Computed properties of Ca2CdZnSe2S2 (C2)

Ca2CdZnSe2S2 was modelled from Mg2CdZnSe4 (I-42m) by replacing 50% of the Se by S in an ordered pattern, then replacing Mg by Ca.

The geometry is from r2SCAN (our DFT code, 500 eV cutoff) under symmetry constraints. Values from the hybrid HSE06 (our DFT code) and PBEsol (our DFT code) follow a separate relaxation.

Computing times, on virtual CPUs of a shared Intel Xeon server
Method | k-points | One run
r2SCAN (our DFT code) | 6×6×6 | 2.8 min on 2 CPUs
PBEsol (our DFT code) | 6×6×6 | 3.3 min on 1 CPU
r2SCAN-L (VASP) | 6×6×6 | not given
r2SCAN+D3(BJ)-ATM (our DFT code) | 6×6×6 | 2.7 min on 1 CPU
DSH (our DFT code) | 3×3×3 | 3.3 min on 1 CPU
HSE06 (our DFT code) | 3×3×3 | 3.4 min on 1 CPU
One run is the wall time to compute the 8-atom cell from scratch, at fixed geometry with those k-points, plus any analysis of its bands, orbitals and charges, which differs between methods. One run of DSH (our DFT code) leaves out the run for its permittivity. Semilocal runs correct the energies, forces and stresses of HSE06 (our DFT code) for a coarse k-mesh, and a single run's time leaves them out.

The formation energy's elemental references include the S8 molecule. The HSE06 k-mesh is coarse, which can put its gap about 0.05 eV off.

Band gap (eV): r2SCAN gives 2.25, HSE06 gives 2.77, PBEsol gives 1.76
Formation energy (eV/atom): r2SCAN gives −1.419, HSE06 gives −1.369, PBEsol gives −1.195
Volume per atom (Å³): r2SCAN gives 28.15, HSE06 gives 28.44, PBEsol gives 27.21
Mean static permittivity: r2SCAN gives 8.0, PBEsol gives 8.8
Bulk modulus (GPa): HSE06 gives 46
Harmonic-mean electron mass (m_e): r2SCAN gives 0.239, HSE06 gives 0.235, PBEsol gives 0.212

In r2SCAN the gap is indirect; the valence edge is mainly Se p and S p. The hybrid DSH in our DFT code disagrees on the band gap, giving 3.54 eV. Local-orbital vdW-DF in the program SIESTA disagrees on the volume per atom, giving 30.63 Å³. PBEsol in the program VASP has no result, as its relaxation didn't settle in 14 steps.

At 0 K, r2SCAN finds no imaginary vibration at the zone centre, though PBEsol finds almost no stiffness against one strain.

{"space_group": "C2 (No. 5)", "abc_angstrom": [13.546, 6.064, 6.022], "angles": [90, 114.42, 90], "sites": [["Ca", "4c", 0.2488, 0.4871, 0.2647], ["Zn", "2b", 0, 0.5203, 0.5], ["S", "4c", 0.1091, 0.7396, 0.368], ["Se", "4c", 0.1116, 0.2678, 0.8391], ["Cd", "2a", 0, 0.9906, 0]]}